Relaxed structures: Li4MoFe3P4

One point defect at a time was put into Li4MoFe3P4: Li vacancy (next to 3 Fe, 4 Li, 1 Mo and 5 P); Li vacancy (next to 4 Fe and 5 P); P vacancy (next to 2 Fe, 5 Li and 2 Mo). The perfect cell has 24 atoms. Its lattice was held, and the atoms relaxed.

Li4MoFe3P4 (Amm2), spin-polarized, relaxed in PBE (GPAW):
{"group": "Amm2", "cell": {"a": 3.691, "b": 7.503, "c": 12.325}, "sites": [["Fe", "2a", 0, 0, 0.9969], ["Fe", "4e", 0.5, 0.2444, 0.9998], ["Li", "2b", 0.5, 0, 0.1715], ["Li", "2b", 0.5, 0, 0.6822], ["Li", "4d", 0, 0.2489, 0.8238], ["Mo", "2a", 0, 0, 0.5041], ["P", "2b", 0.5, 0, 0.38], ["P", "2b", 0.5, 0, 0.8943], ["P", "4d", 0, 0.2355, 0.112]]}

A neutral Li vacancy (next to 3 Fe, 4 Li, 1 Mo and 5 P) in Li4MoFe3P4 (Amm2), 24-atom cell, spin-polarized, relaxed in PBE (GPAW):
23
Lattice="-7.3814 0 0 0 -7.5028 0 -3.6907 3.7514 6.1626" pbc="T T T"
Fe -5.542 -5.666 0.008
Fe -1.839 -5.666 0.008
Fe -5.54 -1.821 0.008
Fe -1.841 -1.821 0.008
Fe -7.381 0.007 0.037
Fe -3.691 0.012 0.037
P -5.531 0.004 1.307
P -1.85 0.004 1.307
P -5.535 -3.739 1.481
P -1.847 -3.739 1.481
Li -7.381 -5.637 2.187
Li -3.691 -5.624 2.177
Li -7.381 -1.869 2.174
Li -9.279 -0.092 3.89
Li -5.484 -0.092 3.89
Li -9.251 -3.726 4.031
Li -5.512 -3.726 4.031
P -7.381 -1.963 4.788
P -3.691 -1.986 4.785
P -7.381 1.994 4.793
P -3.691 1.976 4.78
Mo -7.381 0.02 6.129
Mo -3.691 -0.006 6.114

A neutral Li vacancy (next to 4 Fe and 5 P) in Li4MoFe3P4 (Amm2), 24-atom cell, spin-polarized, relaxed in PBE (GPAW):
23
Lattice="-7.3814 0 0 0 -7.5028 0 -3.6907 3.7514 6.1626" pbc="T T T"
Fe -1.845 -5.672 0.004
Fe -1.845 -1.831 0.004
Fe -7.385 0 0.034
Fe -3.687 0 0.034
P -5.536 0 1.293
P -1.845 0 1.312
P -5.536 -3.751 1.455
P -1.845 -3.751 1.498
Li -7.409 -5.596 2.194
Li -3.663 -5.596 2.194
Li -7.409 -1.907 2.194
Li -3.663 -1.907 2.194
Li -9.227 0 3.923
Li -5.536 0 3.9
Li -5.536 -3.751 4.034
P -7.387 -1.991 4.777
P -3.685 -1.991 4.777
P -7.387 1.991 4.777
P -3.685 1.991 4.777
Mo -7.357 0 6.11
Mo -3.715 0 6.11
Fe -9.227 -1.925 6.152
Fe -9.227 1.925 6.152
